Computed properties of BiSb3Se6 (Pm)

BiSb3Se6 was modelled from Bi2Se3 (R-3m) by replacing 75% of the Bi by Sb in an ordered pattern.

The geometry is from r2SCAN+D3(BJ) (our DFT code, 500 eV cutoff) under symmetry constraints. Single-point runs followed with the hybrid HSE06+D3(BJ) (VASP). Values from rVV10 (our DFT code) follow a separate relaxation.

Computing times, on virtual CPUs of a shared AMD EPYC server
Method | k-points | One run
r2SCAN+D3(BJ) (our DFT code) | 6×4×3 | 1.8 min on 1 CPU
rVV10 (our DFT code) | 6×4×3 | 72 s on 1 CPU
SCAN+rVV10 (VASP) | 6×4×3 | not given
HSE06+D3(BJ) (VASP) | 3×2×2 | not given
RPA@r2SCAN (VASP) | n/a | not given
One run is the wall time to compute the 10-atom cell from scratch, at fixed geometry with those k-points, plus any analysis of its bands, orbitals and charges, which differs between methods. The RPA's time for a cell covers about twenty starts of its program, on the primitive cell and several k-meshes, which count as one run.

Spin-orbit coupling is left out of the properties listed below, though the crystal holds Bi and Sb.

The crystal is monoclinic (Pm). Its primitive cell in POSCAR format:
BiSb3Se6
1.0
-2.024 -3.5057 0
-6.1143 3.5301 -0.0043
2.0333 -1.1739 -9.7117
Se Sb Bi
6 3 1
Direct
0 0.9929 0.9941
0.5 0.5016 0.9999
0 0.7714 0.3563
0.5 0.295 0.3565
0.5 0.7202 0.6514
0 0.2105 0.6424
0.5 0.0975 0.7921
0 0.6124 0.8161
0 0.4059 0.2037
0.5 0.8925 0.1875

At 0 K, r2SCAN+D3(BJ) finds no imaginary vibration at the zone centre. The RPA's numerical error is about 5 meV per atom in a crystal with a clear gap and 15 in one without, or at times three times that, so it doesn't resolve smaller differences. In RPA@r2SCAN (VASP), at the r2SCAN+D3(BJ) geometry, this crystal's formation energy from the elements is −0.281 eV/atom, and its energy of mixing from Bi2Se3 and Sb2Se3 in the R-3m structure is −0.5 meV/atom.

Band gap (eV): r2SCAN+D3(BJ) gives 0.32, HSE06+D3(BJ) gives 0.51
Formation energy (eV/atom): r2SCAN+D3(BJ) gives −0.313, rVV10 gives −0.288
Volume per atom (Å³): r2SCAN+D3(BJ) gives 27.76, rVV10 gives 28.70
Bulk modulus (GPa): rVV10 gives 37
Harmonic-mean electron mass (m_e): r2SCAN+D3(BJ) gives 0.144
Harmonic-mean hole mass (m_e): r2SCAN+D3(BJ) gives 0.23

In r2SCAN+D3(BJ) the gap is direct in this ordered cell; the valence edge is mainly Se p; the conduction edge is mainly Sb p and Se s. LDA in the program GPAW disagrees on the band gap, giving 0.04 eV.